Relaxed structures: NbCrN

In NbCrN, one Cr atom in 8 was replaced by Ti, Mn or Mo. All runs used one cell of 24 atoms, in which the atoms and the lattice relaxed.

Ti substituting for Cr in NbCrN (P4/nmm), 1 in 8, relaxed in PBE:
{"group": "I4mm", "cell": {"a": 6.076, "c": 14.8}, "sites": [["Cr", "2a", 0, 0, 0.9559], ["Cr", "4b", 0, 0.5, 0.4576], ["Cr", "8c", 0.2436, 0.2436, 0.0434], ["N", "2a", 0, 0, 0.3179], ["N", "2a", 0, 0, 0.8186], ["N", "4b", 0, 0.5, 0.3198], ["N", "8c", 0.2496, 0.2496, 0.6801], ["Nb", "2a", 0, 0, 0.163], ["Nb", "2a", 0, 0, 0.6625], ["Nb", "4b", 0, 0.5, 0.162], ["Nb", "8c", 0.2486, 0.2486, 0.8369], ["Ti", "2a", 0, 0, 0.4615]]}

Ti substituting for Cr in NbCrN (P4/nmm), 1 in 8, relaxed in r2SCAN:
{"group": "I4mm", "cell": {"a": 6.047, "c": 14.775}, "sites": [["Cr", "2a", 0, 0, 0.9559], ["Cr", "4b", 0, 0.5, 0.4577], ["Cr", "8c", 0.2436, 0.2436, 0.0433], ["N", "2a", 0, 0, 0.3179], ["N", "2a", 0, 0, 0.8177], ["N", "4b", 0, 0.5, 0.319], ["N", "8c", 0.2497, 0.2497, 0.6808], ["Nb", "2a", 0, 0, 0.1616], ["Nb", "2a", 0, 0, 0.6612], ["Nb", "4b", 0, 0.5, 0.1607], ["Nb", "8c", 0.2482, 0.2482, 0.8381], ["Ti", "2a", 0, 0, 0.462]]}

Mn substituting for Cr in NbCrN (P4/nmm), 1 in 8, relaxed in PBE (doubtful):
{"group": "I4mm", "cell": {"a": 6.047, "c": 14.704}, "sites": [["Cr", "2a", 0, 0, 0.9575], ["Cr", "4b", 0, 0.5, 0.4571], ["Cr", "8c", 0.2494, 0.2494, 0.043], ["Mn", "2a", 0, 0, 0.4554], ["N", "2a", 0, 0, 0.3206], ["N", "2a", 0, 0, 0.8193], ["N", "4b", 0, 0.5, 0.3197], ["N", "8c", 0.2499, 0.2499, 0.1806], ["Nb", "2a", 0, 0, 0.1625], ["Nb", "2a", 0, 0, 0.6616], ["Nb", "4b", 0, 0.5, 0.1624], ["Nb", "8c", 0.25, 0.25, 0.8375]]}

Mn substituting for Cr in NbCrN (P4/nmm), 1 in 8, relaxed in r2SCAN (doubtful):
{"group": "I4mm", "cell": {"a": 6.016, "c": 14.686}, "sites": [["Cr", "2a", 0, 0, 0.9578], ["Cr", "4b", 0, 0.5, 0.4573], ["Cr", "8c", 0.2497, 0.2497, 0.0427], ["Mn", "2a", 0, 0, 0.4558], ["N", "2a", 0, 0, 0.3201], ["N", "2a", 0, 0, 0.8185], ["N", "4b", 0, 0.5, 0.3189], ["N", "8c", 0.2499, 0.2499, 0.1814], ["Nb", "2a", 0, 0, 0.1611], ["Nb", "2a", 0, 0, 0.6601], ["Nb", "4b", 0, 0.5, 0.161], ["Nb", "8c", 0.2497, 0.2497, 0.8389]]}

Mo substituting for Cr in NbCrN (P4/nmm), 1 in 8, relaxed in PBE:
{"group": "I4mm", "cell": {"a": 6.066, "c": 14.867}, "sites": [["Cr", "2a", 0, 0, 0.9569], ["Cr", "4b", 0, 0.5, 0.4569], ["Cr", "8c", 0.2458, 0.2458, 0.0444], ["Mo", "2a", 0, 0, 0.458], ["N", "2a", 0, 0, 0.3147], ["N", "2a", 0, 0, 0.8202], ["N", "4b", 0, 0.5, 0.3195], ["N", "8c", 0.2496, 0.2496, 0.6807], ["Nb", "2a", 0, 0, 0.1628], ["Nb", "2a", 0, 0, 0.6627], ["Nb", "4b", 0, 0.5, 0.1627], ["Nb", "8c", 0.2486, 0.2486, 0.8365]]}

Mo substituting for Cr in NbCrN (P4/nmm), 1 in 8, relaxed in r2SCAN:
{"group": "I4mm", "cell": {"a": 6.037, "c": 14.847}, "sites": [["Cr", "2a", 0, 0, 0.957], ["Cr", "4b", 0, 0.5, 0.4571], ["Cr", "8c", 0.2459, 0.2459, 0.0442], ["Mo", "2a", 0, 0, 0.4582], ["N", "2a", 0, 0, 0.3142], ["N", "2a", 0, 0, 0.8195], ["N", "4b", 0, 0.5, 0.3187], ["N", "8c", 0.2495, 0.2495, 0.6814], ["Nb", "2a", 0, 0, 0.1615], ["Nb", "2a", 0, 0, 0.6615], ["Nb", "4b", 0, 0.5, 0.1612], ["Nb", "8c", 0.2486, 0.2486, 0.8378]]}
